Relaxed structures from a DFT study of interstitial Pt in Si3N4 (P31c)

They can include metastable forms and reference structures, such as a clean host or a free molecule. Learned potentials proposed many of the starting structures, and made any amorphous part.

A periodic cell (N96PtSi72, charge -4), relaxed in r2SCAN:
169
Lattice="0 13.4278 0 11.6288 6.7139 0 -3.8763 6.7139 -11.2395" pbc="T T T"
Si -1.364 16.838 -11.206
Si 1.572 17.215 -11.221
Si -0.188 19.536 -11.188
Si 7.511 19.579 -11.224
N -2.701 8.829 -11.045
N 1.246 11.309 -11.012
N -2.47 13.39 -11.023
N 5.279 13.398 -10.98
N 1.195 15.535 -11.003
N -2.638 18.002 -11.011
N 5.105 18.044 -11.013
N 1.437 20.095 -11.006
N 5.083 22.264 -11.017
N 2.714 9.325 -9.709
N -1.705 11.107 -9.698
N 2.839 13.103 -9.698
N -1.172 16.032 -9.661
N 6.57 16.038 -9.684
N 2.188 17.81 -9.697
N -1.022 19.803 -9.672
N 6.712 19.86 -9.69
N 6.061 24.53 -9.698
Si 1.307 12.294 -9.592
Si -1.645 12.841 -9.589
Si 6.114 12.842 -9.591
N -0.013 13.41 -9.6
N 7.749 13.421 -9.594
Si 0.3 15.109 -9.58
Si 8.044 15.13 -9.604
Si -2.567 19.007 -9.601
Si 5.191 19.018 -9.586
Si 2.253 19.545 -9.589
N 3.875 20.139 -9.572
Si 4.188 21.838 -9.594
N -0.006 8.953 -8.748
N 3.867 15.648 -8.744
N 7.756 22.388 -8.702
Si -0.23 7.266 -8.42
Si 1.568 9.601 -8.436
Si -1.36 9.995 -8.417
Si 3.647 13.959 -8.426
Si 5.43 16.316 -8.418
Si 2.515 16.681 -8.421
Si 7.535 20.7 -8.41
Si 6.401 23.416 -8.414
Si -2.293 16.324 -8.346
N -2.644 8.843 -8.227
N 1.196 11.282 -8.208
N 5.291 13.438 -8.204
N -2.444 13.484 -8.214
N 1.252 15.506 -8.217
N -2.694 18.013 -8.22
N 5.072 18.003 -8.205
N 1.418 20.164 -8.217
N 5.121 22.25 -8.205
N -1.042 7.085 -6.895
N 2.226 9.013 -6.933
N -1.165 10.798 -6.886
N 6.587 10.833 -6.901
N 2.848 13.698 -6.899
N 6.017 15.747 -6.88
N 2.705 17.502 -6.916
N 6.713 20.432 -6.894
Si 2.244 7.289 -6.797
Si 0.307 11.714 -6.76
Si 8.043 11.787 -6.819
N -0.007 13.415 -6.805
N 7.727 13.485 -6.824
Si 6.099 14.019 -6.782
Si 1.314 14.528 -6.773
Si 9.05 14.595 -6.781
N -1.701 15.779 -6.8
Si 4.162 18.418 -6.767
N 3.87 20.131 -6.775
Si 5.192 21.253 -6.776
Si -1.635 14.036 -6.745
N 0.015 17.989 -6.138
N 3.901 11.163 -5.969
N 7.727 17.879 -5.949
Si -0.228 6.195 -5.644
Si 2.567 10.114 -5.642
Si 5.471 10.55 -5.602
Si 3.666 12.846 -5.616
Si 6.387 16.867 -5.604
Si 1.527 17.253 -5.61
Si 9.326 17.312 -5.564
Si 7.523 19.56 -5.611
N 8.968 11.46 -5.469
Si -1.341 16.996 -5.457
N 9.16 20.002 -5.468
N 1.401 6.781 -5.401
N 5.106 8.857 -5.401
N 1.28 11.219 -5.431
N 5.298 13.391 -5.411
N 1.211 15.541 -5.42
N 8.935 15.593 -5.395
N 5.13 18.042 -5.405
N 2.433 17.913 -4.258
N -1.067 6.465 -4.108
N 2.742 9.325 -4.084
N 6.052 11.124 -4.061
N 2.913 13.012 -4.086
N 0.15 13.242 -4.056
N 6.571 16.064 -4.071
N 9.934 17.867 -4.062
N 6.715 19.836 -4.086
Si 2.28 6.165 -4.029
N 3.903 6.757 -3.968
Si 4.23 8.436 -3.958
Si 1.395 12.185 -3.986
Si 9.025 12.31 -3.974
N 7.708 13.459 -3.968
Si 8.042 15.146 -3.973
Si 5.188 19.024 -3.968
Si 6.069 12.88 -3.935
Si 0.341 15.017 -3.925
Si 10.053 19.856 -3.93
N 10.257 21.636 -3.821
Pt -0.026 3.883 -3.336
N -0.002 8.946 -3.109
N 7.788 8.928 -3.115
N 3.82 15.762 -3.118
Si 9.515 9.547 -2.969
Si 7.543 7.241 -2.781
Si -0.226 7.261 -2.819
Si 1.584 9.557 -2.794
Si 6.478 9.977 -2.798
Si 3.43 14.106 -2.797
Si 5.388 16.327 -2.81
Si 10.262 16.727 -2.839
Si 2.258 16.757 -2.815
N 1.599 15.03 -2.677
N 1.438 6.751 -2.621
N 5.143 8.844 -2.571
N 1.266 11.229 -2.555
N 8.831 11.298 -2.613
N 5.215 13.521 -2.597
N 8.992 15.539 -2.59
N 5.113 18.033 -2.569
N 9.055 19.927 -2.445
N 6.696 7.011 -1.251
N 10.592 13.718 -1.278
N 6.037 15.752 -1.269
N 10.484 17.465 -1.26
N 2.719 4.088 -1.236
Si 4.179 4.99 -1.169
N 3.869 6.7 -1.16
Si 2.241 7.259 -1.171
Si 9.948 7.274 -1.171
Si 5.184 7.827 -1.164
N 2.195 8.993 -1.249
N 9.851 8.997 -1.219
N 6.574 10.795 -1.246
Si 0.309 11.686 -1.178
Si 8.039 11.725 -1.172
N 2.878 13.643 -1.168
Si 6.073 14.014 -1.19
Si 9.051 14.54 -1.177
N -0.041 13.369 -1.136
N 7.717 13.439 -1.148
Si 1.339 14.418 -1.118
N 3.877 11.141 -0.255
N 7.752 17.887 -0.29
N -0.037 4.464 -0.215
Si 1.551 3.81 -0.007
Si 7.528 6.152 0
Si 10.226 10.121 -0.002
Si 6.394 16.865 -0.003
Si 9.329 17.239 0

A periodic cell (N96PtSi72, charge -3, atomic moments summing to 0.5 μB), relaxed in r2SCAN:
169
Lattice="0 13.4278 0 11.6288 6.7139 0 -3.8763 6.7139 -11.2395" pbc="T T T"
Si -1.364 16.845 -11.223
Si 6.37 16.844 -11.234
Si 1.559 17.217 -11.211
Si -0.191 19.546 -11.193
Si 7.522 19.589 -11.229
Si 5.447 23.952 -11.237
N -2.69 8.829 -11.041
N 1.257 11.317 -11.013
N -2.455 13.395 -11.032
N 5.294 13.383 -11.016
N 1.206 15.531 -11.006
N -2.642 18.001 -11.011
N 5.104 18.031 -11.008
N 1.435 20.102 -11.002
N 5.086 22.265 -11.018
N 2.717 9.327 -9.703
N -1.693 11.097 -9.7
N 2.85 13.111 -9.705
N -1.17 16.021 -9.701
N 6.575 16.029 -9.689
N 2.184 17.812 -9.691
N -1.022 19.803 -9.677
N 6.713 19.857 -9.7
N 6.061 24.529 -9.703
Si 1.317 12.298 -9.592
Si -1.639 12.832 -9.597
Si 6.12 12.838 -9.6
N -0.008 13.408 -9.594
N 7.752 13.417 -9.588
Si 0.305 15.106 -9.586
Si 8.054 15.122 -9.605
Si -2.564 19.003 -9.593
Si 5.197 19.012 -9.583
Si 2.254 19.547 -9.586
N 3.88 20.132 -9.571
Si 4.19 21.833 -9.595
N -0.001 8.941 -8.742
N 3.874 15.653 -8.741
N 7.75 22.379 -8.738
Si -0.223 7.253 -8.418
Si 1.57 9.598 -8.428
Si -1.356 9.978 -8.426
Si 3.654 13.965 -8.426
Si -2.298 16.311 -8.406
Si 5.44 16.31 -8.415
Si 2.52 16.685 -8.419
Si 7.537 20.693 -8.422
Si 6.402 23.41 -8.421
N -2.635 8.817 -8.22
N 1.203 11.283 -8.207
N 5.299 13.437 -8.213
N -2.452 13.453 -8.219
N 1.253 15.514 -8.217
N -2.685 17.997 -8.218
N 5.088 18 -8.198
N 1.426 20.164 -8.212
N 5.119 22.251 -8.208
N -1.032 7.027 -6.897
N 2.196 9.026 -6.902
N -1.159 10.79 -6.894
N 6.586 10.812 -6.898
N 2.851 13.709 -6.902
N 6.043 15.726 -6.884
N -1.684 15.751 -6.903
N 2.714 17.513 -6.913
N 6.72 20.436 -6.899
Si 2.243 7.292 -6.786
Si 0.307 11.722 -6.776
Si 8.07 11.718 -6.784
N -0.001 13.421 -6.79
N 7.751 13.425 -6.793
Si -1.632 14.028 -6.768
Si 6.119 13.991 -6.782
Si 1.32 14.542 -6.771
Si 9.065 14.548 -6.782
Si 4.176 18.427 -6.768
N 3.873 20.139 -6.775
Si 5.194 21.26 -6.778
N 3.883 11.179 -5.957
N -0.001 17.903 -6.03
N 7.732 17.869 -5.949
Si -0.23 6.145 -5.625
Si 2.535 10.153 -5.621
Si 5.456 10.55 -5.605
Si 3.658 12.862 -5.611
Si 6.389 16.851 -5.605
Si 1.567 17.254 -5.599
Si 9.316 17.262 -5.611
Si 7.519 19.554 -5.627
Si -1.338 16.826 -5.486
N 9.169 19.995 -5.468
N 1.405 6.729 -5.407
N 5.1 8.859 -5.403
N 1.246 11.288 -5.402
N 8.985 11.307 -5.411
N 5.298 13.39 -5.407
N 1.239 15.556 -5.412
N 8.945 15.567 -5.406
N 5.146 18.045 -5.404
N -1.431 15.484 -4.324
N 2.455 17.896 -4.233
N -1.077 6.507 -4.128
N 2.735 9.344 -4.082
N 6.041 11.124 -4.066
N 2.869 13.065 -4.093
N 6.585 16.046 -4.073
N 9.93 17.826 -4.082
N 6.74 19.846 -4.09
Si 2.292 6.155 -4.021
N 3.91 6.761 -3.97
Si 4.226 8.446 -3.962
Si 1.319 12.298 -3.973
Si 9.083 12.258 -3.962
N 0.02 13.388 -3.982
N 7.739 13.421 -3.977
Si 8.054 15.11 -3.98
Si 5.202 19.034 -3.969
Si 10.016 19.601 -3.999
Si 6.095 12.869 -3.943
Si 0.295 15.182 -3.946
Pt 0.015 4.006 -3.125
N 0.004 8.954 -3.112
N 7.807 8.981 -3.085
N 3.84 15.746 -3.109
Si 9.512 9.685 -2.883
Si -0.218 7.262 -2.829
Si 7.566 7.303 -2.818
Si 1.58 9.596 -2.806
Si 6.471 10.005 -2.79
Si 3.49 14.082 -2.799
Si 5.408 16.33 -2.809
Si 2.324 16.738 -2.811
Si 10.269 16.698 -2.819
N 1.548 15.082 -2.682
N 1.448 6.761 -2.627
N 5.157 8.846 -2.581
N 1.221 11.275 -2.579
N 8.767 11.322 -2.574
N 5.231 13.51 -2.601
N 8.992 15.535 -2.593
N 5.126 18.035 -2.575
N 9.168 20.109 -2.581
N 6.735 7.018 -1.28
N 2.191 9.014 -1.271
N 10.599 13.723 -1.284
N 6.041 15.754 -1.268
N 10.469 17.488 -1.27
N 2.741 4.083 -1.234
Si 4.193 4.999 -1.169
N 3.886 6.71 -1.164
Si 2.255 7.277 -1.18
Si 9.985 7.281 -1.174
Si 5.208 7.832 -1.174
N 9.892 8.996 -1.236
N 6.549 10.809 -1.231
Si 0.306 11.698 -1.167
N 2.886 13.659 -1.187
Si 6.074 14.019 -1.181
Si 9.053 14.538 -1.175
Si 8.002 11.741 -1.132
N -0.021 13.38 -1.121
N 7.712 13.451 -1.131
Si 1.35 14.44 -1.131
N 3.871 11.15 -0.262
N 7.753 17.891 -0.303
N -0.023 4.471 -0.207
Si 1.566 3.808 -0.009
Si 7.53 6.155 -0.007
Si 6.396 16.864 0.001

A periodic cell (N96PtSi72, charge -1, atomic moments summing to 0.7 μB), relaxed in r2SCAN:
169
Lattice="0 13.4278 0 11.6288 6.7139 0 -3.8763 6.7139 -11.2395" pbc="T T T"
Si -2.276 10.518 -11.212
Si 6.375 16.846 -11.212
Si -1.348 16.867 -11.238
Si 1.568 17.247 -11.238
Si -0.219 19.583 -11.238
Si 7.531 19.618 -11.212
N -2.681 8.835 -11.033
N 1.26 11.319 -11.016
N -2.438 13.394 -11.033
N 5.302 13.384 -11.016
N 1.216 15.56 -11.023
N -2.633 18.015 -11.022
N 5.12 18.038 -11.032
N 1.418 20.121 -11.023
N 5.069 22.279 -11.016
N 2.713 9.33 -9.708
N -1.671 11.106 -9.686
N 2.852 13.12 -9.708
N -1.156 16.039 -9.71
N 6.582 16.028 -9.686
N 2.189 17.827 -9.71
N -1.032 19.83 -9.71
N 6.719 19.848 -9.687
N 6.065 24.532 -9.708
Si 1.322 12.304 -9.594
Si -1.624 12.841 -9.597
Si 6.123 12.838 -9.595
N 0.004 13.425 -9.593
N 7.753 13.419 -9.592
Si 0.319 15.125 -9.603
Si 8.062 15.12 -9.597
Si -2.561 19.01 -9.603
Si 5.192 19.02 -9.597
Si 2.243 19.561 -9.603
N 3.873 20.139 -9.593
Si 4.185 21.841 -9.595
N 0.001 8.948 -8.743
N 3.877 15.66 -8.743
N 7.752 22.375 -8.743
Si -0.223 7.26 -8.439
Si 1.572 9.602 -8.432
Si -1.348 9.978 -8.415
Si 3.658 13.972 -8.432
Si -2.303 16.311 -8.439
Si 5.444 16.313 -8.415
Si 2.528 16.698 -8.439
Si 7.534 20.692 -8.416
Si 6.4 23.408 -8.433
N -2.633 8.823 -8.214
N 1.208 11.288 -8.211
N -2.452 13.442 -8.215
N 5.301 13.444 -8.211
N 1.25 15.538 -8.219
N -2.669 17.997 -8.219
N 5.087 18.003 -8.215
N 1.42 20.162 -8.219
N 5.122 22.25 -8.211
N -1.033 7.014 -6.917
N 2.191 9.023 -6.905
N -1.155 10.797 -6.887
N 6.591 10.806 -6.905
N 2.847 13.725 -6.905
N -1.685 15.732 -6.917
N 6.057 15.736 -6.887
N 2.72 17.522 -6.917
N 6.728 20.449 -6.887
Si 2.243 7.29 -6.795
Si 0.318 11.718 -6.782
Si 8.067 11.717 -6.795
N 0.005 13.421 -6.788
N 7.749 13.419 -6.788
Si -1.627 13.999 -6.787
Si 6.118 13.999 -6.782
Si 1.321 14.547 -6.795
Si 9.065 14.544 -6.787
Si 4.192 18.44 -6.787
N 3.875 20.142 -6.788
Si 5.194 21.264 -6.782
N 3.877 11.185 -5.942
N 0.001 17.899 -5.924
N 7.753 17.899 -5.93
Si -0.235 6.167 -5.627
Si 2.534 10.142 -5.622
Si 5.451 10.543 -5.622
Si 3.645 12.869 -5.622
Si -1.35 16.847 -5.627
Si 6.401 16.867 -5.614
Si 9.322 17.243 -5.614
Si 1.587 17.255 -5.628
Si 7.536 19.585 -5.614
N 1.415 6.696 -5.415
N 5.093 8.858 -5.405
N 1.254 11.295 -5.405
N 8.996 11.297 -5.414
N 5.284 13.401 -5.405
N 1.22 15.561 -5.415
N 8.933 15.563 -5.41
N 5.14 18.044 -5.411
N 9.185 20.089 -5.411
N -1.125 6.522 -4.173
N -1.213 15.897 -4.174
N 2.341 17.849 -4.175
N 2.729 9.331 -4.088
N 6.057 11.117 -4.088
N 2.845 13.106 -4.088
N 6.565 16.052 -4.081
N 9.946 17.793 -4.082
N 6.747 19.851 -4.082
Si 2.293 6.15 -4.015
N 3.916 6.735 -3.991
Si 4.214 8.431 -3.97
Si 1.323 12.27 -3.97
Si 9.03 12.33 -4.015
Si 6.093 12.854 -3.97
N 0.003 13.376 -3.991
N 7.711 13.443 -3.991
Si 0.308 15.074 -4.015
Si 8.042 15.135 -3.977
Si 5.215 19.03 -3.978
Si 10.002 19.53 -3.978
N -0.007 8.867 -3.092
N 7.827 8.98 -3.092
N 3.81 15.708 -3.092
Si -0.208 7.107 -2.791
Si 7.568 7.296 -2.814
Si 1.556 9.541 -2.812
Si 9.452 9.686 -2.791
Si 6.461 9.997 -2.812
Si 3.613 14.017 -2.812
Si 5.398 16.326 -2.814
Si 10.293 16.646 -2.814
Si 2.385 16.763 -2.79
N 1.528 6.821 -2.636
N 5.168 8.835 -2.599
N 1.197 11.242 -2.598
N 8.832 11.333 -2.635
N 5.266 13.478 -2.599
N 1.272 15.4 -2.636
N 8.973 15.537 -2.59
N 5.099 18.023 -2.59
N 9.188 20.135 -2.59
Pt 0.002 4.47 -2.495
N 6.751 7.03 -1.28
N 2.207 9.029 -1.266
N 6.579 10.816 -1.266
N 2.845 13.709 -1.266
N 6.037 15.751 -1.279
N 10.47 17.487 -1.279
N 2.752 4.082 -1.23
Si 4.209 5.015 -1.165
N 3.909 6.719 -1.157
Si 2.284 7.303 -1.168
Si 9.996 7.268 -1.165
Si 5.222 7.842 -1.175
N 9.916 8.996 -1.23
Si 0.309 11.691 -1.175
Si 8.035 11.747 -1.168
N -0.007 13.39 -1.158
N 7.729 13.445 -1.158
N 10.591 13.762 -1.231
Si 6.099 14.021 -1.175
Si 1.311 14.505 -1.167
Si 9.054 14.557 -1.165
N 3.877 11.185 -0.303
N 7.753 17.899 -0.311
N 0 4.471 -0.181
Si 7.534 6.158 -0.003
Si 6.402 16.866 -0.003
Si 9.323 17.245 -0.004

A periodic cell (N96PtSi72, charge +1, atomic moments summing to 0.9 μB), relaxed in r2SCAN:
169
Lattice="0 13.4278 0 11.6288 6.7139 0 -3.8763 6.7139 -11.2395" pbc="T T T"
Si -2.258 10.511 -11.22
Si 3.657 12.878 -11.237
Si 6.367 16.848 -11.234
Si 7.523 19.631 -11.228
Si 2.541 23.582 -11.235
N -2.68 8.845 -11.035
N 1.281 11.329 -11.01
N -2.45 13.393 -11.033
N 5.301 13.409 -11.022
N 1.207 15.56 -11.024
N -2.63 18.022 -11.023
N 5.124 18.033 -11.033
N 1.423 20.117 -11.025
N 5.079 22.28 -11.02
N 2.719 9.332 -9.706
N -1.714 11.113 -9.692
N 2.856 13.131 -9.704
N -1.163 16.039 -9.712
N 6.601 16.069 -9.704
N 2.191 17.826 -9.711
N -1.029 19.839 -9.715
N 6.733 19.82 -9.702
N 6.068 24.542 -9.709
Si 1.33 12.313 -9.588
Si -1.629 12.848 -9.591
Si 6.124 12.847 -9.598
N -0.001 13.425 -9.598
N 7.754 13.43 -9.598
Si 0.313 15.128 -9.6
Si 8.065 15.128 -9.597
Si -2.559 19.018 -9.6
Si 5.188 19.017 -9.597
Si 2.246 19.561 -9.603
N 3.878 20.14 -9.596
Si 4.188 21.843 -9.594
N -0.003 8.958 -8.748
N 3.881 15.671 -8.742
N 7.751 22.376 -8.746
Si -0.223 7.269 -8.442
Si 1.57 9.61 -8.436
Si -1.355 9.983 -8.418
Si 3.663 13.982 -8.431
Si -2.307 16.317 -8.435
Si 5.448 16.324 -8.421
Si 2.527 16.7 -8.437
Si 7.534 20.693 -8.422
Si 6.401 23.415 -8.433
N -2.636 8.828 -8.215
N 1.205 11.295 -8.21
N -2.452 13.45 -8.212
N 5.305 13.456 -8.215
N 1.245 15.544 -8.216
N -2.666 18.005 -8.215
N 5.083 18.011 -8.21
N 1.419 20.164 -8.22
N 5.125 22.251 -8.214
N -1.032 7.023 -6.911
N 2.186 9.03 -6.906
N -1.162 10.809 -6.894
N 6.592 10.808 -6.902
N 2.85 13.735 -6.903
N -1.689 15.742 -6.901
N 6.066 15.744 -6.896
N 2.715 17.524 -6.898
N 6.723 20.446 -6.898
Si 2.246 7.301 -6.806
Si 0.313 11.723 -6.784
Si 8.062 11.726 -6.796
N 0.002 13.426 -6.787
N 7.751 13.427 -6.786
Si -1.627 14.006 -6.788
Si 6.122 14.008 -6.786
Si 1.319 14.544 -6.799
Si 9.064 14.549 -6.792
Si 4.189 18.446 -6.788
N 3.873 20.146 -6.784
Si 5.194 21.266 -6.788
N 3.875 11.189 -5.934
N -0.011 17.911 -5.937
N 7.748 17.906 -5.934
Si 1.552 17.244 -5.653
Si -0.234 6.175 -5.638
Si 2.526 10.152 -5.628
Si 5.449 10.54 -5.625
Si 3.654 12.877 -5.626
Si -1.362 16.868 -5.629
Si 6.4 16.87 -5.62
Si 9.319 17.25 -5.622
Si 7.533 19.593 -5.622
N 1.414 6.702 -5.415
N 5.086 8.852 -5.404
N 1.246 11.308 -5.401
N 8.993 11.312 -5.406
N 5.295 13.406 -5.405
N 1.202 15.564 -5.412
N 8.958 15.563 -5.408
N 5.111 18.026 -5.398
N 9.175 20.121 -5.405
N -1.159 2.612 -4.088
N -1.055 6.446 -4.109
N 2.713 9.324 -4.093
N 6.061 11.114 -4.09
N 2.846 13.122 -4.094
N 6.598 16.051 -4.089
N 2.142 17.835 -4.076
N 9.932 17.827 -4.09
N 6.727 19.838 -4.09
Si 2.263 6.173 -4.019
N 3.883 6.718 -3.98
Si 4.197 8.425 -3.982
Si 1.319 12.3 -3.981
Si 9.049 12.311 -3.99
Si 6.114 12.849 -3.981
N -0.003 13.415 -3.983
N 7.742 13.43 -3.979
Si 0.315 15.103 -3.997
Si 8.065 15.129 -3.986
Si 5.204 19.02 -3.979
Si 9.994 19.557 -3.982
N 7.747 8.95 -3.126
N 0.004 8.965 -3.131
N 3.89 15.661 -3.14
Si -0.255 7.297 -2.82
Si 7.531 7.261 -2.811
Si 1.577 9.614 -2.816
Si 9.311 9.6 -2.815
Si 6.398 9.99 -2.813
Si 3.657 13.972 -2.819
Si 5.461 16.318 -2.812
Si 2.557 16.681 -2.773
Si 10.272 16.707 -2.814
N 1.407 6.724 -2.6
N 5.121 8.828 -2.593
N 1.214 11.293 -2.591
N 8.946 11.293 -2.603
N 5.297 13.448 -2.593
N 1.271 15.49 -2.609
N 9.002 15.536 -2.6
N 5.092 18.007 -2.596
N 9.176 20.165 -2.597
Pt 0.408 4.538 -2.508
N 6.725 7.017 -1.279
N 2.187 9.023 -1.285
N 9.932 9.023 -1.279
N 6.591 10.806 -1.279
N 2.856 13.728 -1.281
N 10.599 13.763 -1.269
N 6.068 15.745 -1.277
N 10.471 17.517 -1.28
N 2.823 4.015 -1.208
Si 4.236 5.01 -1.153
N 3.879 6.706 -1.17
Si 2.261 7.3 -1.159
Si 9.997 7.281 -1.171
Si 5.198 7.837 -1.169
Si 0.314 11.716 -1.167
Si 8.054 11.732 -1.175
N -0.003 13.416 -1.165
N 7.748 13.431 -1.166
Si 6.116 14.01 -1.169
Si 1.321 14.518 -1.162
Si 9.052 14.562 -1.166
N -0.003 4.479 -0.369
N 3.877 11.185 -0.314
N 7.762 17.906 -0.313
Si 2.527 10.153 0
Si 5.448 10.534 -0.002
Si 3.659 12.872 -0.003
Si 9.33 17.252 0.001

A periodic cell (N96PtSi72, charge +3, atomic moments summing to 0.8 μB), relaxed in r2SCAN:
169
Lattice="0 13.4278 0 11.6288 6.7139 0 -3.8763 6.7139 -11.2395" pbc="T T T"
Si -1.351 16.877 -11.2
Si 7.524 19.585 -11.222
Si 5.441 23.96 -11.236
N -2.674 8.849 -11.03
N 1.238 11.304 -11.022
N -2.462 13.401 -11.014
N 5.294 13.397 -11.027
N 1.193 15.56 -11.026
N -2.641 18.021 -11.015
N 5.117 18.032 -11.027
N 1.408 20.122 -11.032
N 5.073 22.275 -11.025
N 2.709 9.327 -9.703
N -1.694 11.11 -9.718
N 2.846 13.12 -9.715
N -1.162 16.04 -9.694
N 6.582 16.045 -9.721
N 2.178 17.821 -9.717
N -1.041 19.834 -9.723
N 6.715 19.837 -9.702
N 6.062 24.537 -9.713
Si 1.317 12.314 -9.613
Si -1.634 12.842 -9.593
Si 6.115 12.846 -9.6
N -0.005 13.422 -9.591
N 7.743 13.425 -9.598
Si 0.309 15.125 -9.595
Si 8.049 15.126 -9.615
Si -2.573 19.02 -9.598
Si 5.187 19.015 -9.601
Si 2.242 19.547 -9.632
N 3.865 20.138 -9.591
Si 4.186 21.834 -9.606
N -0.022 8.943 -8.733
N 3.871 15.667 -8.739
N 7.75 22.373 -8.745
Si -0.247 7.251 -8.454
Si 1.529 9.616 -8.493
Si -1.387 9.981 -8.452
Si 3.655 13.979 -8.446
Si -2.308 16.314 -8.426
Si 5.448 16.316 -8.442
Si 2.518 16.698 -8.443
Si 7.533 20.688 -8.433
Si 6.404 23.41 -8.443
N -2.652 8.827 -8.222
N 1.216 11.29 -8.213
N -2.456 13.439 -8.207
N 5.293 13.445 -8.212
N 1.24 15.54 -8.213
N -2.656 18.006 -8.214
N 5.082 18.002 -8.218
N 1.403 20.143 -8.232
N 5.101 22.264 -8.212
N -1.046 7.028 -6.902
Si 2.273 7.214 -6.866
N 2.131 9.011 -6.856
N -1.17 10.791 -6.904
N 6.618 10.797 -6.907
N 2.84 13.73 -6.91
N -1.688 15.734 -6.897
N 6.069 15.746 -6.91
N 2.702 17.538 -6.907
N 6.72 20.455 -6.897
Si 0.285 11.723 -6.829
Si 8.079 11.73 -6.801
N 0.003 13.411 -6.773
N 7.747 13.424 -6.788
Si -1.638 14.002 -6.786
Si 6.124 14.017 -6.801
Si 1.313 14.547 -6.798
Si 9.035 14.561 -6.801
Si 4.199 18.414 -6.797
N 3.88 20.128 -6.782
Si 5.202 21.265 -6.805
N 3.953 11.264 -5.989
N 0.012 17.894 -5.947
N 7.734 17.91 -5.936
Si 2.705 10.23 -5.653
Si -0.316 6.109 -5.635
Si 5.506 10.554 -5.628
Si 3.688 12.951 -5.635
Si -1.353 16.852 -5.622
Si 6.389 16.863 -5.626
Si 1.574 17.219 -5.636
Si 9.292 17.261 -5.632
Si 7.52 19.596 -5.621
N 1.323 6.833 -5.383
N 5.029 8.878 -5.433
N 1.194 11.159 -5.386
N 9.023 11.331 -5.415
N 5.313 13.452 -5.393
N 1.207 15.548 -5.404
N 8.967 15.566 -5.404
N 5.108 18.018 -5.403
N 9.168 20.113 -5.404
Pt 0.739 8.907 -5.213
N -1.163 2.612 -4.092
N -1.042 6.395 -4.079
N 2.754 9.379 -4.061
N 6.071 11.12 -4.092
N 2.838 13.089 -4.117
N 6.589 16.05 -4.092
N 2.162 17.844 -4.112
N 9.947 17.826 -4.107
N 6.702 19.849 -4.096
N 3.856 6.708 -3.993
Si 4.245 8.377 -3.978
Si 1.304 12.3 -3.956
Si 9.042 12.291 -3.97
Si 6.121 12.861 -3.976
N -0.002 13.409 -3.985
N 7.75 13.429 -3.976
Si 0.307 15.122 -3.979
Si 8.052 15.128 -3.986
Si 5.191 19.002 -3.982
Si 9.986 19.569 -3.98
Si 2.24 6.124 -3.937
N 0.019 8.94 -3.222
N 7.746 8.947 -3.135
N 3.86 15.663 -3.146
Si -0.246 7.2 -2.781
Si 7.525 7.261 -2.813
Si 9.319 9.596 -2.812
Si 6.413 9.995 -2.809
Si 3.639 13.976 -2.82
Si 5.436 16.312 -2.819
Si 2.515 16.701 -2.818
Si 10.223 16.727 -2.816
Si 1.617 9.646 -2.713
N 1.416 6.755 -2.586
N 5.121 8.831 -2.597
N 1.209 11.295 -2.574
N 8.947 11.283 -2.593
N 5.282 13.447 -2.6
N 1.238 15.54 -2.602
N 9.004 15.531 -2.605
N 5.069 18.001 -2.598
N 9.167 20.155 -2.595
N 2.702 4.103 -1.293
N 6.719 7.015 -1.284
N 9.931 9.026 -1.284
N 6.582 10.808 -1.28
N 2.831 13.723 -1.296
N 10.604 13.759 -1.262
N 6.054 15.739 -1.286
N 10.485 17.483 -1.284
Si 4.183 5.004 -1.169
N 3.873 6.712 -1.173
Si 9.987 7.296 -1.168
Si 5.196 7.829 -1.159
N 2.171 9.02 -1.238
Si 8.055 11.723 -1.166
N -0.012 13.426 -1.172
N 7.742 13.425 -1.171
Si 6.11 14.006 -1.178
Si 9.049 14.55 -1.165
Si 1.307 14.551 -1.173
Si 2.248 7.279 -1.14
Si 0.301 11.735 -1.144
N -0.011 4.479 -0.323
N 3.866 11.185 -0.319
N 7.75 17.898 -0.32
Si 1.559 3.822 -0.013
Si 7.53 6.16 -0.007
Si 10.267 10.154 -0.009
Si 5.438 10.531 -0.007
Si 3.644 12.874 -0.017
Si 6.398 16.866 -0.014
